Relaxed structures: Ge7Si7C2

In Ge7Si7C2, one Si atom in 14 (site 2 of 7) was replaced by Co, In or Sn. All runs used one cell of 32 atoms, in which the atoms and the lattice relaxed.

Co substituting for Si (site 2 of 7) in Ge7Si7C2 (P1), 1 in 14, relaxed in r2SCAN:
32
Lattice="-0.5548 -3.6533 6.5063 0.5553 -3.6519 -6.5054 12.126 1.8255 0.017" pbc="T T T"
Ge 8.793 -1.82 -4.856
Ge 11.181 -1.801 -4.53
Ge 5.547 -3.597 -3.801
Ge 7.915 -3.619 -3.605
Co 2.579 -1.826 -3.444
Si 4.541 -1.827 -2.455
Si 1.778 -3.436 -2.155
Si 11.592 -1.769 -2.245
Ge 8.362 -3.642 -1.303
Ge 8.319 -0.012 -1.259
Ge 10.805 -3.653 -1.115
Ge 10.729 -0.002 -1.019
C 5.218 -5.469 -0.617
C 5.206 -1.836 -0.571
Si 7.151 -5.462 -0.453
Si 7.134 -1.844 -0.425
Ge 2.174 -3.659 0.29
Si 4.564 -3.656 0.289
Ge 2.168 0.007 0.285
Si 4.564 0.003 0.284
Si 11.778 -3.646 1.042
Si 11.764 -0.007 1.123
C 1.516 -5.474 1.162
C 1.541 -1.831 1.316
Ge 8.178 -1.836 1.691
Ge 10.589 -1.851 1.977
Ge 5.001 -3.708 2.714
Ge 7.371 -3.689 2.933
Si 1.924 -1.827 3.266
Si 4.197 -1.825 3.928
Si 1.216 -3.869 4.347
Si 11.031 -1.887 4.257

Co substituting for Si (site 2 of 7) in Ge7Si7C2 (P1), 1 in 14, relaxed in PBEsol:
32
Lattice="-0.563 -3.6334 6.5012 0.5635 -3.6308 -6.4997 12.1009 1.8153 -0.0006" pbc="T T T"
Ge 8.79 -1.8 -4.89
Ge 11.173 -1.79 -4.527
Ge 5.525 -3.57 -3.817
Ge 7.9 -3.585 -3.617
Co 2.571 -1.817 -3.482
Si 4.508 -1.815 -2.462
Si 1.792 -3.395 -2.161
Si 11.578 -1.753 -2.243
Ge 8.352 -3.62 -1.312
Ge 8.293 -0.015 -1.244
Ge 10.794 -3.634 -1.094
Ge 10.702 0 -0.995
C 5.185 -5.436 -0.625
C 5.166 -1.827 -0.588
Si 7.108 -5.423 -0.473
Si 7.085 -1.844 -0.447
Ge 2.178 -3.63 0.291
Si 4.565 -3.636 0.263
Ge 2.169 -0.002 0.281
Si 4.564 0.002 0.254
C 1.55 -5.443 1.144
Si 11.787 -3.624 1.053
Si 11.765 -0.01 1.124
C 1.562 -1.822 1.31
Ge 8.143 -1.829 1.662
Ge 10.555 -1.842 1.967
Ge 4.98 -3.693 2.697
Ge 7.354 -3.676 2.935
Si 1.913 -1.819 3.254
Si 4.176 -1.816 3.928
Si 11.003 -1.883 4.244
Si 1.216 -3.872 4.331

In substituting for Si (site 2 of 7) in Ge7Si7C2 (P1), 1 in 14, relaxed in r2SCAN:
32
Lattice="-0.5873 -3.7211 6.5158 0.586 -3.7241 -6.5176 12.3428 1.8634 -0.0233" pbc="T T T"
Ge 8.957 -1.859 -4.877
Ge 11.396 -1.851 -4.608
Ge 5.778 -3.718 -3.85
Ge 8.159 -3.744 -3.683
In 2.574 -1.862 -3.25
Si 5.007 -1.857 -2.547
Si 11.628 -1.893 -2.279
Si 1.553 -3.842 -2.021
Ge 8.386 -3.724 -1.331
Ge 8.474 0.004 -1.313
Ge 10.789 -3.723 -1.102
Ge 10.927 0.002 -1.097
C 5.317 -5.6 -0.662
C 5.381 -1.843 -0.591
Si 7.261 -5.594 -0.48
Si 7.307 -1.849 -0.438
Si 4.677 -3.732 0.244
Si 4.668 0.01 0.238
Ge 2.235 -3.776 0.289
Ge 2.239 0.05 0.291
Si 11.96 -3.727 0.984
C 1.508 -5.591 1.085
Si 11.978 0.009 1.058
C 1.55 -1.853 1.295
Ge 8.449 -1.861 1.644
Ge 10.86 -1.869 1.92
Ge 5.208 -3.723 2.674
Ge 7.593 -3.699 2.854
Si 1.969 -1.859 3.236
Si 4.28 -1.862 3.886
Si 11.057 -1.825 4.247
Si 0.976 -3.602 4.5

In substituting for Si (site 2 of 7) in Ge7Si7C2 (P1), 1 in 14, relaxed in PBEsol:
32
Lattice="-0.5897 -3.6998 6.5109 0.5886 -3.7002 -6.5113 12.322 1.8518 -0.0303" pbc="T T T"
Ge 8.95 -1.844 -4.897
Ge 11.387 -1.838 -4.619
Ge 5.773 -3.696 -3.852
Ge 8.16 -3.726 -3.678
In 2.565 -1.851 -3.252
Si 4.99 -1.845 -2.532
Si 11.588 -1.886 -2.288
Si 1.539 -3.822 -2.021
Ge 8.357 -3.703 -1.321
Ge 8.461 0.005 -1.299
Ge 10.759 -3.697 -1.079
Ge 10.912 0.003 -1.084
C 5.281 -5.567 -0.66
C 5.347 -1.831 -0.584
Si 7.213 -5.565 -0.482
Si 7.263 -1.834 -0.444
Si 4.676 -3.707 0.226
Si 4.664 0.007 0.222
Ge 2.24 -3.746 0.291
Ge 2.244 0.04 0.292
Si 11.975 -3.707 0.979
C 1.538 -5.558 1.083
Si 11.991 0.01 1.052
C 1.577 -1.843 1.283
Ge 8.453 -1.853 1.608
Ge 10.859 -1.86 1.908
Ge 5.2 -3.701 2.665
Ge 7.589 -3.67 2.858
Si 1.966 -1.849 3.222
Si 4.261 -1.852 3.893
Si 11.015 -1.807 4.236
Si 0.961 -3.578 4.496

Sn substituting for Si (site 2 of 7) in Ge7Si7C2 (P1), 1 in 14, relaxed in r2SCAN:
32
Lattice="-0.5664 -3.7774 6.4766 0.5658 -3.7781 -6.477 12.2758 1.8899 0.0093" pbc="T T T"
Ge 8.885 -1.887 -4.82
Ge 11.322 -1.887 -4.555
Ge 5.733 -3.789 -3.822
Ge 8.115 -3.791 -3.64
Sn 2.524 -1.889 -3.152
Si 5.002 -1.885 -2.556
Si 11.556 -1.909 -2.233
Si 1.56 -3.913 -2.013
Ge 8.346 -3.78 -1.288
Ge 8.417 0.001 -1.279
Ge 10.76 -3.778 -1.081
Ge 10.868 0.002 -1.068
C 5.291 -5.682 -0.655
C 5.34 -1.87 -0.607
Si 7.229 -5.678 -0.467
Si 7.267 -1.879 -0.431
Si 4.659 -3.797 0.235
Si 4.653 0.016 0.231
Ge 2.222 -3.823 0.315
Ge 2.225 0.042 0.317
Si 11.878 -3.784 1.026
C 1.512 -5.673 1.142
Si 11.912 0.006 1.084
C 1.548 -1.881 1.303
Ge 8.382 -1.887 1.664
Ge 10.796 -1.892 1.929
Ge 5.179 -3.765 2.658
Ge 7.564 -3.761 2.848
Si 1.952 -1.887 3.243
Si 4.265 -1.891 3.867
Si 11.001 -1.865 4.251
Si 1.001 -3.641 4.467

Sn substituting for Si (site 2 of 7) in Ge7Si7C2 (P1), 1 in 14, relaxed in PBEsol:
32
Lattice="-0.5615 -3.7635 6.4581 0.5613 -3.7649 -6.4589 12.2423 1.8824 0.0154" pbc="T T T"
Ge 8.865 -1.881 -4.817
Ge 11.299 -1.88 -4.555
Ge 5.715 -3.778 -3.82
Ge 8.103 -3.781 -3.614
Sn 2.512 -1.881 -3.139
Si 4.987 -1.878 -2.537
Si 11.502 -1.908 -2.229
Si 1.54 -3.91 -2
Ge 8.303 -3.764 -1.257
Ge 8.388 0.005 -1.249
Ge 10.715 -3.766 -1.054
Ge 10.836 -0.001 -1.043
C 5.244 -5.666 -0.646
C 5.293 -1.862 -0.591
Si 7.168 -5.66 -0.459
Si 7.21 -1.865 -0.421
Si 4.659 -3.778 0.206
Si 4.65 0.01 0.205
Ge 2.229 -3.805 0.325
Ge 2.231 0.036 0.327
Si 11.885 -3.772 1.025
C 1.541 -5.654 1.14
Si 11.918 0.007 1.087
C 1.579 -1.874 1.288
Ge 8.374 -1.882 1.647
Ge 10.785 -1.885 1.913
Ge 5.166 -3.75 2.64
Ge 7.556 -3.746 2.856
Si 1.955 -1.88 3.22
Si 4.251 -1.885 3.868
Si 10.952 -1.858 4.238
Si 0.986 -3.615 4.463
